TiRhCoIn (I-4m2)

The starting structure is a calculated one from the Open Quantum Materials Database.

Structure relaxed by PBEsol in our DFT code. Also run on that structure: the hybrid HSE06 (our DFT code). Relaxed separately: the machine-learned potential PET-OMat-S.

Computing times, on virtual CPUs of a shared AMD EPYC server
Method | k-points | One run
PBEsol (our DFT code) | 8×8×6 | 89 s on 1 CPU
r2SCAN (VASP) | 8×8×6 | not given
OFR2 (VASP) | 8×8×6 | not given
HSE06 (our DFT code) | 7×7×5 | 2 min on 8 CPUs
HISS (our DFT code) | 7×7×5 | 1.9 min on 8 CPUs
PET-OMat-S | n/a | under 1 s on 1 CPU
PBEsol+DMFT (w2dynamics) | 16×16×16 | not given
One run is the wall time to compute the 8-atom cell from scratch, at fixed geometry with those k-points, plus any analysis of its bands, orbitals and charges, which differs between methods. DMFT's k-points and times are for primitive cells, which can have fewer atoms, and one run covers its bands and all the iterations of its loop.

To within 0.02 Å, the relaxed crystal has the higher symmetry F-43m. In a test of crystals so near a higher symmetry, about one in twenty had stopped over 1 meV per atom short of its minimum. HSE06 tends to make a metal's bands too wide and its moments too large, so a GGA is often nearer to measurement. The density of states is a broadened average over interpolated bands, and can be 20% or more from the value at the Fermi level itself. Bulk TiRhCoIn was computed with one antiparallel order, which can lower its symmetry. At its relaxed geometry under PBEsol, the parallel order ends about 25 meV per magnetic atom higher, and no other order was tried.

The crystal is tetragonal (I-4m2). Its 8-atom cell in extended XYZ format, in Å:
8
Lattice="0 3.0723 3.0723 0 -3.0723 3.0723 6.1429 0 0" pbc="T T T"
Ti 6.143 0 0
Ti 3.071 0 3.072
Co 4.607 1.536 1.536
Co 1.536 -1.536 1.536
Rh 1.536 1.536 1.536
Rh 4.607 -1.536 1.536
In 3.071 0 0
In 0 0 3.072

Method | Formation energy (eV/atom) | Volume per atom (Å³) | Bulk modulus (GPa) | Density of states within 0.4 eV of E_F (states/eV per atom)
PBEsol | −0.459 | 14.50 | n/a | 0.63
HSE06 | n/a | n/a | n/a | 0.27
PET-OMat-S | −0.432 | 15.10 | 161 | n/a

It has no band gap in PBEsol, and the states at the Fermi level are mainly Co d, Ti d and Rh d. It has none in HSE06 or HISS either. RPA@PBEsol in the program VASP has no result, as its orbitals don't keep the cell's spin state. Dynamical mean-field theory (PBEsol+DMFT in w2dynamics; U = 7.3 eV and J = 0.88 eV on Co d; U = 4.5 eV and J = 0.67 eV on Rh d; U = 3.7 eV and J = 0.57 eV on Ti d) describes the paramagnet at 600 K. Such results depend on U and J. The paramagnet is a metal whose quasiparticles are damped, so its mass enhancement is rough. It has a mass enhancement of 1.9 and no large unscreened d moment.

At 0 K, PET-OMat-S finds no imaginary vibration in a supercell of 64 atoms.